Relaxed structures: Cs2PbO3

In Cs2PbO3, every Cs atom was replaced by K or Rb. Each began in the structure of Cs2PbO3, and the atoms and the lattice relaxed within its symmetry.

Cs2PbO3 (Cmc21), relaxed in vdW-DF-cx (SIESTA):
{"group": "Cmc2_1", "cell": {"a": 11.335, "b": 7.734, "c": 6.14}, "sites": [["Cs", "8b", 0.1629, 0.3515, 0.7466], ["O", "4a", 0, 0.3586, 0.3096], ["O", "8b", 0.1279, 0.0122, 0.0081], ["Pb", "4a", 0, 0.0928, 0.2641]]}

K2PbO3 (Cmc21), relaxed in PBE (Quantum ESPRESSO):
{"group": "Cmc2_1", "cell": {"a": 10.807, "b": 7.062, "c": 6.081}, "sites": [["K", "8b", 0.1621, 0.364, 0.7277], ["O", "4a", 0, 0.3732, 0.3723], ["O", "8b", 0.1328, 0.0376, 0.9963], ["Pb", "4a", 0, 0.0983, 0.2628]]}

K2PbO3 (Cmc21), relaxed in vdW-DF-cx (SIESTA):
{"group": "Cmc2_1", "cell": {"a": 10.739, "b": 6.885, "c": 6.08}, "sites": [["K", "8b", 0.1633, 0.3568, 0.7253], ["O", "4a", 0, 0.3859, 0.3792], ["O", "8b", 0.135, 0.0346, 0.9961], ["Pb", "4a", 0, 0.1043, 0.261]]}

Rb2PbO3 (Cmc21), relaxed in vdW-DF-cx (SIESTA):
{"group": "Cmc2_1", "cell": {"a": 11.01, "b": 7.319, "c": 6.124}, "sites": [["O", "4a", 0, 0.3705, 0.3507], ["O", "8b", 0.1316, 0.0248, 0.0018], ["Pb", "4a", 0, 0.0973, 0.2634], ["Rb", "8b", 0.1629, 0.3532, 0.7326]]}

Rb2PbO3 (Cmc21), held on the lattice of Cs2PbO3, relaxed in PBE (Quantum ESPRESSO):
{"group": "Cmc2_1", "cell": {"a": 11.585, "b": 7.876, "c": 6.197}, "sites": [["O", "4a", 0, 0.3461, 0.3454], ["O", "8b", 0.1246, 0.0253, 0.0088], ["Pb", "4a", 0, 0.0887, 0.2706], ["Rb", "8b", 0.1605, 0.3577, 0.7247]]}

Rb2PbO3 (Cmc21), held on the lattice of Cs2PbO3, relaxed in vdW-DF-cx (SIESTA):
{"group": "Cmc2_1", "cell": {"a": 11.337, "b": 7.735, "c": 6.14}, "sites": [["O", "4a", 0, 0.3566, 0.3448], ["O", "8b", 0.1288, 0.0249, 0.0041], ["Pb", "4a", 0, 0.0932, 0.2666], ["Rb", "8b", 0.1611, 0.3542, 0.7317]]}
